Computed properties of Cd2Zn4Se3S3 (P1)

Cd2Zn4Se3S3 was built from CdHg2Se3 (Cc) by replacing 50% of the Se by S in an ordered pattern, then replacing Hg by Zn.

How was it computed?
r2SCAN: meta-GGA DFT (VASP), gave the structure
HSE06: hybrid DFT (VASP), at the r2SCAN geometry
PBEsol: plane-wave DFT (GPAW), relaxed for itself

Computing times, on virtual CPUs of a shared Intel Xeon server
Method | k-points | One run
r2SCAN (VASP) | 4×4×4 | not given
r2SCAN (GPAW) | 4×4×4 | 16 min on 8 CPUs
PBEsol (GPAW) | 4×4×4 | 3.2 min on 4 CPUs
mBJ (VASP) | 4×4×4 | not given
HSE06 (VASP) | 2×2×2 | not given
M06-SX (VASP) | 2×2×2 | not given
One run is the wall time to compute the 12-atom cell from scratch, at fixed geometry with those k-points, plus any analysis of its bands, orbitals and charges, which differs between methods.

The formation energy's elemental references include the S8 molecule.

Where are the atoms?
The crystal is triclinic (P1). Its primitive cell in POSCAR format:
Cd2Zn4Se3S3
1.0
-3.4722 -0.0218 6.0345
-3.4944 -0.0163 -6.0491
2.2844 -6.5086 0.0079
S Se Cd Zn
3 3 2 4
Direct
0.9753 0.8172 0.1329
0.8143 0.9777 0.6342
0.6295 0.1008 0.1311
0.2686 0.457 0.1082
0.4588 0.2669 0.6102
0.1 0.6292 0.631
0.4244 0.598 0.5096
0.6025 0.4166 0.0126
0.9083 0.0736 0.9961
0.0713 0.9186 0.4929
0.7544 0.2313 0.4923
0.2484 0.7689 0.0088

What does the calculation predict?
Property | Method and value
Band gap (eV) | r2SCAN gives 1.75, HSE06 gives 2.34, PBEsol gives 1.18
Formation energy (eV/atom) | r2SCAN gives −0.852, PBEsol gives −0.687
Volume per atom (Å³) | r2SCAN gives 22.87, PBEsol gives 22.37
Harmonic-mean electron mass (m_e) | r2SCAN gives 0.145, PBEsol gives 0.111
Harmonic-mean hole mass (m_e) | r2SCAN gives 0.35, PBEsol gives 0.27

In r2SCAN the gap is direct; the valence edge is mainly Se p and S p.

What is known of its stability?
At 0 K, the machine-learned potential PET-OMAD-S finds no imaginary vibration at the zone centre.